Relaxed structures: Ga8Te3Se4S

In Ga8Te3Se4S, one Ga atom in 24 (site 3 of 8) was replaced by Al or Zn. All runs used one cell of 48 atoms, in which the atoms and the lattice relaxed.

Ga8Te3Se4S (P3m1), relaxed in PBE+D3(BJ) (GPAW):
{"group": "P3m1", "cell": {"a": 3.881, "c": 32.089}, "sites": [["Ga", "1a", 0, 0, 0.0361], ["Ga", "1a", 0, 0, 0.469], ["Ga", "1a", 0, 0, 0.5452], ["Ga", "1a", 0, 0, 0.9599], ["Ga", "1b", "1/3", "2/3", 0.2137], ["Ga", "1b", "1/3", "2/3", 0.2899], ["Ga", "1b", "1/3", "2/3", 0.7113], ["Ga", "1b", "1/3", "2/3", 0.788], ["S", "1c", "2/3", "1/3", 0.8179], ["Se", "1b", "1/3", "2/3", 0.0717], ["Se", "1b", "1/3", "2/3", 0.5807], ["Se", "1c", "2/3", "1/3", 0.3255], ["Se", "1c", "2/3", "1/3", 0.6761], ["Te", "1b", "1/3", "2/3", 0.4264], ["Te", "1b", "1/3", "2/3", 0.9174], ["Te", "1c", "2/3", "1/3", 0.171]]}

Al substituting for Ga (site 3 of 8) in Ga8Te3Se4S (P3m1), 1 in 24, relaxed in PBE+D3(BJ) (GPAW):
{"group": "P31m", "cell": {"a": 6.719, "c": 32.103}, "sites": [["Al", "1a", 0, 0, 0.7923], ["Ga", "1a", 0, 0, 0.2137], ["Ga", "1a", 0, 0, 0.2899], ["Ga", "1a", 0, 0, 0.7145], ["Ga", "2b", "1/3", "2/3", 0.2137], ["Ga", "2b", "1/3", "2/3", 0.2899], ["Ga", "2b", "1/3", "2/3", 0.7098], ["Ga", "2b", "1/3", "2/3", 0.7866], ["Ga", "3c", 0, 0.3332, 0.5452], ["Ga", "3c", 0, 0.3332, 0.469], ["Ga", "3c", 0, 0.3336, 0.0361], ["Ga", "3c", 0, 0.3341, 0.9599], ["S", "3c", 0, 0.6698, 0.8177], ["Se", "1a", 0, 0, 0.0716], ["Se", "1a", 0, 0, 0.5807], ["Se", "2b", "1/3", "2/3", 0.0717], ["Se", "2b", "1/3", "2/3", 0.5807], ["Se", "3c", 0, 0.6666, 0.3255], ["Se", "3c", 0, 0.6694, 0.6761], ["Te", "1a", 0, 0, 0.4264], ["Te", "1a", 0, 0, 0.9176], ["Te", "2b", "1/3", "2/3", 0.4264], ["Te", "2b", "1/3", "2/3", 0.9172], ["Te", "3c", 0, 0.6667, 0.171]]}

Zn substituting for Ga (site 3 of 8) in Ga8Te3Se4S (P3m1), 1 in 24, relaxed in PBE+D3(BJ) (GPAW):
{"group": "P31m", "cell": {"a": 6.727, "c": 31.686}, "sites": [["Ga", "1a", 0, 0, 0.2839], ["Ga", "1a", 0, 0, 0.7101], ["Ga", "1a", 0, 0, 0.7873], ["Ga", "2b", "1/3", "2/3", 0.2107], ["Ga", "2b", "1/3", "2/3", 0.2886], ["Ga", "2b", "1/3", "2/3", 0.7101], ["Ga", "2b", "1/3", "2/3", 0.7873], ["Ga", "3c", 0, 0.3336, 0.4523], ["Ga", "3c", 0, 0.3336, 0.9661], ["Ga", "3c", 0, 0.3337, 0.5295], ["Ga", "3c", 0, 0.334, 0.0433], ["S", "3c", 0, 0.6585, 0.1815], ["Se", "1a", 0, 0, 0.4169], ["Se", "1a", 0, 0, 0.9301], ["Se", "2b", "1/3", "2/3", 0.4166], ["Se", "2b", "1/3", "2/3", 0.93], ["Se", "3c", 0, 0.6666, 0.6741], ["Se", "3c", 0, 0.6684, 0.3232], ["Te", "1a", 0, 0, 0.0861], ["Te", "1a", 0, 0, 0.5726], ["Te", "2b", "1/3", "2/3", 0.0864], ["Te", "2b", "1/3", "2/3", 0.5728], ["Te", "3c", 0, 0.6667, 0.8305], ["Zn", "1a", 0, 0, 0.2062]]}
